Relaxed structures: Zr2Al3C4

Shear strain was applied to Zr2Al3C4 between [0001] and [11-20]. The strain is the decrease of the right angle between them, in hundredths of a radian. Indices refer to the conventional cell of the ordered crystal (P63/mmc). Only the atoms relaxed in the strained cells.

Zr2Al3C4 (P63/mmc), relaxed in r2SCAN (VASP):
{"group": "P6_3/mmc", "cell": {"a": 3.348, "c": 22.213}, "sites": [["Al", "2d", "1/3", "2/3", 0.75], ["Al", "4e", 0, 0, 0.1598], ["C", "2a", 0, 0, 0], ["C", "2b", 0, 0, 0.25], ["C", "4f", "1/3", "2/3", 0.629], ["Zr", "4f", "1/3", "2/3", 0.0587]]}

Zr2Al3C4 (P63/mmc), relaxed in PBEsol (VASP):
{"group": "P6_3/mmc", "cell": {"a": 3.339, "c": 22.107}, "sites": [["Al", "2d", "1/3", "2/3", 0.75], ["Al", "4e", 0, 0, 0.1591], ["C", "2a", 0, 0, 0], ["C", "2b", 0, 0, 0.25], ["C", "4f", "1/3", "2/3", 0.6278], ["Zr", "4f", "1/3", "2/3", 0.0585]]}

Zr2Al3C4 (P63/mmc), +1.5% shear strain between [0001] and [11-20], relaxed in r2SCAN (VASP):
{"group": "C2/c", "cell": {"a": 3.348, "b": 5.799, "c": 22.214, "beta": 90.86}, "sites": [["Al", "4e", 0, 0.3333, 0.25], ["Al", "8f", 0.0013, 0, 0.1598], ["C", "4a", 0, 0, 0], ["C", "4e", 0, 0, 0.25], ["C", "8f", 0.0004, 0.3333, 0.129], ["Zr", "8f", 0.0018, 0.3333, 0.5587]]}

Zr2Al3C4 (P63/mmc), +1.5% shear strain between [0001] and [11-20], relaxed in PBEsol (VASP):
{"group": "C2/c", "cell": {"a": 3.339, "b": 5.783, "c": 22.107, "beta": 90.86}, "sites": [["Al", "4e", 0, 0.3333, 0.25], ["Al", "8f", 0.002, 0.0001, 0.1591], ["C", "4a", 0, 0, 0], ["C", "4e", 0, 0, 0.25], ["C", "8f", 0.001, 0.3334, 0.1278], ["Zr", "8f", 0.0018, 0.3333, 0.5585]]}

Zr2Al3C4 (P63/mmc), +3% shear strain between [0001] and [11-20], relaxed in r2SCAN (VASP):
{"group": "C2/c", "cell": {"a": 3.348, "b": 5.799, "c": 22.216, "beta": 91.72}, "sites": [["Al", "4e", 0, 0.3333, 0.25], ["Al", "8f", 0.0026, 0.0002, 0.1598], ["C", "4a", 0, 0, 0], ["C", "4e", 0, 0, 0.25], ["C", "8f", 0.0007, 0.3334, 0.1291], ["Zr", "8f", 0.0035, 0.3332, 0.5587]]}

Zr2Al3C4 (P63/mmc), +3% shear strain between [0001] and [11-20], relaxed in PBEsol (VASP):
{"group": "C2/c", "cell": {"a": 3.339, "b": 5.783, "c": 22.109, "beta": 91.72}, "sites": [["Al", "4e", 0, 0.3332, 0.25], ["Al", "8f", 0.004, 0.0002, 0.1591], ["C", "4a", 0, 0, 0], ["C", "4e", 0, 0, 0.25], ["C", "8f", 0.0021, 0.3334, 0.1279], ["Zr", "8f", 0.0036, 0.3332, 0.5585]]}

Zr2Al3C4 (P63/mmc), +4.5% shear strain between [0001] and [11-20], relaxed in r2SCAN (VASP):
{"group": "C2/c", "cell": {"a": 3.349, "b": 5.799, "c": 22.219, "beta": 92.58}, "sites": [["Al", "4e", 0, 0.3332, 0.25], ["Al", "8f", 0.0039, 0.0004, 0.1599], ["C", "4a", 0, 0, 0], ["C", "4e", 0, 0.0001, 0.25], ["C", "8f", 0.0012, 0.3335, 0.1291], ["Zr", "8f", 0.0052, 0.333, 0.5587]]}

Zr2Al3C4 (P63/mmc), +4.5% shear strain between [0001] and [11-20], relaxed in PBEsol (VASP):
{"group": "C2/c", "cell": {"a": 3.339, "b": 5.783, "c": 22.112, "beta": 92.58}, "sites": [["Al", "4e", 0, 0.3331, 0.25], ["Al", "8f", 0.0061, 0.0004, 0.1591], ["C", "4a", 0, 0, 0], ["C", "4e", 0, 0, 0.25], ["C", "8f", 0.0033, 0.3335, 0.1279], ["Zr", "8f", 0.0054, 0.3331, 0.5585]]}
